Trigonal Cd5S2SeTe2 from first principles

The starting structure is that of CdS (F-43m), with 1/5 of the S replaced by Se and 2/5 of the S replaced by Te in one ordered arrangement.

Structure relaxed by PBEsol in the program Quantum ESPRESSO. Relaxed separately: the machine-learned potential SevenNet-l3i5.

Computing times, on virtual CPUs of a shared server
Method | k-points | One run
PBEsol (Quantum ESPRESSO) | 6×6×6 | 2.1 min on 8 CPUs
SevenNet-l3i5 | n/a | under 1 s on 1 CPU
One run is the wall time to compute the 10-atom cell from scratch, at fixed geometry with those k-points, plus any analysis of its bands, orbitals and charges, which differs between methods.

The formation energy's elemental references include the S8 molecule.

data_Cd5S2SeTe2
_symmetry_space_group_name_H-M 'R3m'
_symmetry_Int_Tables_number 160
_cell_length_a 4.347
_cell_length_b 4.347
_cell_length_c 53.401
_cell_angle_alpha 90
_cell_angle_beta 90
_cell_angle_gamma 120
loop_
_atom_site_label
_atom_site_fract_x
_atom_site_fract_y
_atom_site_fract_z
S1 0 0 0.9479
S2 0 0 0.5543
Se1 0 0 0.3446
Cd1 0 0 0.9953
Cd2 0 0 0.6018
Cd3 0 0 0.2081
Cd4 0 0 0.8006
Cd5 0 0 0.3937
Te1 0 0 0.1553
Te2 0 0 0.7484

Method | Formation energy (eV/atom) | Volume per atom (Å³) | Bulk modulus (GPa) | Highest TO phonon at Γ (cm⁻¹)
PBEsol | −0.471 | 29.12 | n/a | n/a
SevenNet-l3i5 | −0.541 | 30.74 | 41 | 253

It has no band gap in PBEsol. The force field Stillinger-Weber disagrees on the highest TO phonon at Γ, giving 355 cm⁻¹.

At 0 K, PBEsol in the program VASP finds no imaginary vibration at the zone centre.